Relaxed structures: Ni7AgIn4

Hydrostatic pressure was applied to Ni7AgIn4. The atoms and the lattice relaxed at each pressure.

Ni7AgIn4 (Imm2), unstable to distortion according to a learned potential, relaxed in PBEsol (VASP):
{"group": "Imm2", "cell": {"a": 4.311, "b": 10.504, "c": 7.48}, "sites": [["Ag", "2b", 0, 0.5, 0.6632], ["In", "2a", 0, 0, 0.354], ["In", "2b", 0, 0.5, 0.3197], ["In", "4d", 0, 0.2412, 0.6647], ["Ni", "2a", 0, 0, 0.6781], ["Ni", "4d", 0, 0.1274, 0.9955], ["Ni", "4d", 0, 0.2478, 0.3311], ["Ni", "4d", 0, 0.3712, 0.0013]]}

Ni7AgIn4 (Imm2), at 2.5 GPa, relaxed in r2SCAN (VASP):
{"group": "Imm2", "cell": {"a": 4.309, "b": 10.498, "c": 7.485}, "sites": [["Ag", "2b", 0, 0.5, 0.6629], ["In", "2a", 0, 0, 0.3546], ["In", "2b", 0, 0.5, 0.3193], ["In", "4d", 0, 0.2409, 0.6646], ["Ni", "2a", 0, 0, 0.6782], ["Ni", "4d", 0, 0.1275, 0.9954], ["Ni", "4d", 0, 0.2476, 0.3312], ["Ni", "4d", 0, 0.3712, 0.0012]]}

Ni7AgIn4 (Imm2), at 2.5 GPa, relaxed in PBEsol (VASP):
{"group": "Imm2", "cell": {"a": 4.29, "b": 10.441, "c": 7.44}, "sites": [["Ag", "2b", 0, 0.5, 0.6631], ["In", "2a", 0, 0, 0.3536], ["In", "2b", 0, 0.5, 0.3196], ["In", "4d", 0, 0.2413, 0.6648], ["Ni", "2a", 0, 0, 0.6777], ["Ni", "4d", 0, 0.1273, 0.9959], ["Ni", "4d", 0, 0.248, 0.3312], ["Ni", "4d", 0, 0.3714, 0.0011]]}

Ni7AgIn4 (Imm2), at 5 GPa, relaxed in r2SCAN (VASP):
{"group": "Imm2", "cell": {"a": 4.289, "b": 10.439, "c": 7.447}, "sites": [["Ag", "2b", 0, 0.5, 0.6626], ["In", "2a", 0, 0, 0.3539], ["In", "2b", 0, 0.5, 0.319], ["In", "4d", 0, 0.241, 0.665], ["Ni", "2a", 0, 0, 0.6776], ["Ni", "4d", 0, 0.1273, 0.9959], ["Ni", "4d", 0, 0.2478, 0.3316], ["Ni", "4d", 0, 0.3713, 0.001]]}

Ni7AgIn4 (Imm2), at 5 GPa, relaxed in PBEsol (VASP):
{"group": "Imm2", "cell": {"a": 4.27, "b": 10.383, "c": 7.405}, "sites": [["Ag", "2b", 0, 0.5, 0.6629], ["In", "2a", 0, 0, 0.3531], ["In", "2b", 0, 0.5, 0.3195], ["In", "4d", 0, 0.2414, 0.665], ["Ni", "2a", 0, 0, 0.6773], ["Ni", "4d", 0, 0.1272, 0.9962], ["Ni", "4d", 0, 0.2481, 0.3314], ["Ni", "4d", 0, 0.3715, 0.001]]}

Ni7AgIn4 (Imm2), at 7.5 GPa, relaxed in r2SCAN (VASP):
{"group": "Imm2", "cell": {"a": 4.27, "b": 10.383, "c": 7.412}, "sites": [["Ag", "2b", 0, 0.5, 0.6625], ["In", "2a", 0, 0, 0.3536], ["In", "2b", 0, 0.5, 0.319], ["In", "4d", 0, 0.2411, 0.6651], ["Ni", "2a", 0, 0, 0.6774], ["Ni", "4d", 0, 0.1272, 0.9962], ["Ni", "4d", 0, 0.2479, 0.3316], ["Ni", "4d", 0, 0.3714, 0.0008]]}

Ni7AgIn4 (Imm2), at 7.5 GPa, relaxed in PBEsol (VASP):
{"group": "Imm2", "cell": {"a": 4.251, "b": 10.329, "c": 7.372}, "sites": [["Ag", "2b", 0, 0.5, 0.6627], ["In", "2a", 0, 0, 0.3528], ["In", "2b", 0, 0.5, 0.3195], ["In", "4d", 0, 0.2414, 0.6651], ["Ni", "2a", 0, 0, 0.677], ["Ni", "4d", 0, 0.1271, 0.9965], ["Ni", "4d", 0, 0.2482, 0.3315], ["Ni", "4d", 0, 0.3716, 0.0008]]}

Ni7AgIn4 (Imm2), at 10 GPa, relaxed in r2SCAN (VASP):
{"group": "Imm2", "cell": {"a": 4.253, "b": 10.332, "c": 7.38}, "sites": [["Ag", "2b", 0, 0.5, 0.6624], ["In", "2a", 0, 0, 0.3533], ["In", "2b", 0, 0.5, 0.319], ["In", "4d", 0, 0.2412, 0.6651], ["Ni", "2a", 0, 0, 0.6772], ["Ni", "4d", 0, 0.1271, 0.9965], ["Ni", "4d", 0, 0.248, 0.3317], ["Ni", "4d", 0, 0.3715, 0.0007]]}

Ni7AgIn4 (Imm2), at 10 GPa, relaxed in PBEsol (VASP):
{"group": "Imm2", "cell": {"a": 4.233, "b": 10.279, "c": 7.341}, "sites": [["Ag", "2b", 0, 0.5, 0.6626], ["In", "2a", 0, 0, 0.3525], ["In", "2b", 0, 0.5, 0.3194], ["In", "4d", 0, 0.2415, 0.6652], ["Ni", "2a", 0, 0, 0.6768], ["Ni", "4d", 0, 0.127, 0.9968], ["Ni", "4d", 0, 0.2483, 0.3316], ["Ni", "4d", 0, 0.3716, 0.0007]]}
